Relaxed structures: AuCrTe2

Films of AuCrTe2 with (10-10) faces were cut to different thicknesses. Each has the bulk's composition, and bare surfaces. Indices refer to the conventional cell of the ordered crystal (R-3m). The in-plane lattice was held at the bulk's, and all atoms relaxed.

AuCrTe2 (R-3m), spin-polarized, relaxed in PBEsol:
{"group": "R-3m", "cell": {"a": 3.948, "c": 23.876}, "sites": [["Au", "3a", 0, 0, 0], ["Cr", "3b", 0, 0, 0.5], ["Te", "6c", 0, 0, 0.1074]]}

The (10-10) surface of AuCrTe2 (R-3m), 3.4 Å film, spin-polarized, relaxed in PBEsol:
12
Lattice="3.9481 0 0 0 23.8763 0 0 0 15.2794" pbc="T T F"
Te 1.974 13.558 5.782
Te 0 9.953 6.006
Cr 1.974 11.315 6.99
Au 1.974 15.719 7.134
Te 1.974 21.62 7.382
Au 0 7.959 7.64
Cr 0 19.897 7.64
Te 1.974 18.174 7.897
Au 1.974 0.199 8.146
Cr 1.974 4.603 8.29
Te 0 5.965 9.274
Te 1.974 2.359 9.497

The (10-10) surface of AuCrTe2 (R-3m), 3.4 Å film, spin-polarized, relaxed in r2SCAN:
12
Lattice="4.0477 0 0 0 24.0272 0 0 0 15.2794" pbc="T T F"
Te 2.024 13.715 5.577
Te 0 9.93 5.908
Cr 2.024 11.401 6.764
Au 2.024 15.825 7.017
Te 2.024 21.778 7.431
Au 0 8.009 7.64
Cr 0 20.023 7.64
Te 2.024 18.267 7.849
Au 2.024 0.193 8.263
Cr 2.024 4.617 8.515
Te 0 6.088 9.372
Te 2.024 2.303 9.702

The (10-10) surface of AuCrTe2 (R-3m), 4.6 Å film, spin-polarized, relaxed in PBEsol:
16
Lattice="3.9481 0 0 0 23.8763 0 0 0 16.4192" pbc="T T F"
Te 1.974 18.968 6.217
Te 1.974 14.388 6.617
Te 0 11.115 7.276
Cr 1.974 4.614 7.355
Au 1.974 16.914 7.885
Au 0 8.636 7.953
Cr 0 19.262 7.998
Te 1.974 1.925 8.091
Te 0 6.034 8.328
Cr 1.974 12.573 8.421
Au 0 14.922 8.534
Au 1.974 23.199 8.466
Cr 0 3.345 9.064
Te 1.974 20.72 9.143
Te 0 17.447 9.802
Te 0 12.867 10.202

The (10-10) surface of AuCrTe2 (R-3m), 5.7 Å film, spin-polarized, relaxed in PBEsol:
20
Lattice="3.9481 0 0 0 23.8763 0 0 0 17.5589" pbc="T T F"
Te 1.974 18.344 6.416
Te 1.974 13.278 6.533
Au 1.974 15.813 7.014
Te 1.974 21.725 7.334
Cr 0 19.781 7.401
Te 0 5.327 7.727
Te 0 10.396 7.921
Cr 1.974 3.699 8.069
Au 0 7.866 8.506
Au 1.974 0 8.779
Cr 1.974 11.938 8.779
Au 0 16.011 9.053
Cr 1.974 20.177 9.49
Te 0 13.48 9.638
Te 0 18.549 9.832
Te 1.974 2.151 10.224
Cr 0 4.095 10.158
Au 1.974 8.064 10.545
Te 1.974 10.598 11.026
Te 1.974 5.532 11.142

The (10-10) surface of AuCrTe2 (R-3m), 5.7 Å film, spin-polarized, relaxed in r2SCAN:
20
Lattice="4.0477 0 0 0 24.0272 0 0 0 17.5589" pbc="T T F"
Te 2.024 18.493 6.198
Te 2.024 13.425 6.499
Au 2.024 15.978 6.9
Cr 0 19.954 7.21
Te 2.024 21.941 7.226
Te 0 5.33 7.863
Te 0 10.426 7.921
Cr 2.024 3.702 8.185
Au 0 7.906 8.552
Au 2.024 0 8.779
Cr 2.024 12.014 8.779
Au 0 16.121 9.006
Cr 2.024 20.325 9.374
Te 0 13.601 9.638
Te 0 18.697 9.696
Te 2.024 2.086 10.333
Cr 0 4.074 10.349
Au 2.024 8.049 10.659
Te 2.024 10.602 11.06
Te 2.024 5.534 11.361

The (10-10) surface of AuCrTe2 (R-3m), 6.8 Å film, spin-polarized, relaxed in PBEsol:
24
Lattice="3.9481 0 0 0 23.8763 0 0 0 18.6986" pbc="T T F"
Te 1.974 13.109 6.099
Te 1.974 18.167 6.783
Au 1.974 15.553 6.927
Te 0 10.626 7.565
Cr 1.974 3.905 7.711
Te 0 5.505 7.882
Cr 0 19.39 8.146
Te 1.974 21.278 8.056
Au 0 8.145 8.364
Cr 1.974 12.201 8.57
Au 0 16.642 8.681
Te 0 13.98 9.339
Te 1.974 1.937 9.36
Au 1.974 23.152 10.018
Cr 0 3.717 10.129
Au 1.974 7.773 10.335
Te 0 18.515 10.643
Cr 1.974 20.404 10.552
Te 1.974 10.413 10.817
Cr 0 12.013 10.988
Te 1.974 5.292 11.134
Au 0 0.364 11.772
Te 0 21.627 11.916
Te 0 2.808 12.599

The (10-10) surface of AuCrTe2 (R-3m), 6.8 Å film, spin-polarized, relaxed in r2SCAN:
24
Lattice="4.0477 0 0 0 24.0272 0 0 0 18.6986" pbc="T T F"
Te 2.024 13.282 6.03
Te 2.024 18.374 6.617
Au 2.024 15.768 6.749
Cr 2.024 3.876 7.525
Te 0 10.599 7.496
Te 0 5.485 7.822
Cr 0 19.553 8.046
Te 2.024 21.468 8.14
Au 0 8.126 8.318
Cr 2.024 12.208 8.504
Au 0 16.688 8.61
Te 0 14.011 9.34
Te 2.024 2.008 9.359
Au 2.024 23.357 10.089
Cr 0 3.811 10.195
Au 2.024 7.892 10.38
Te 0 18.577 10.558
Cr 2.024 20.492 10.652
Te 2.024 10.533 10.877
Te 2.024 5.419 11.203
Cr 0 12.142 11.173
Au 0 0.25 11.95
Te 0 21.671 12.082
Te 0 2.737 12.668
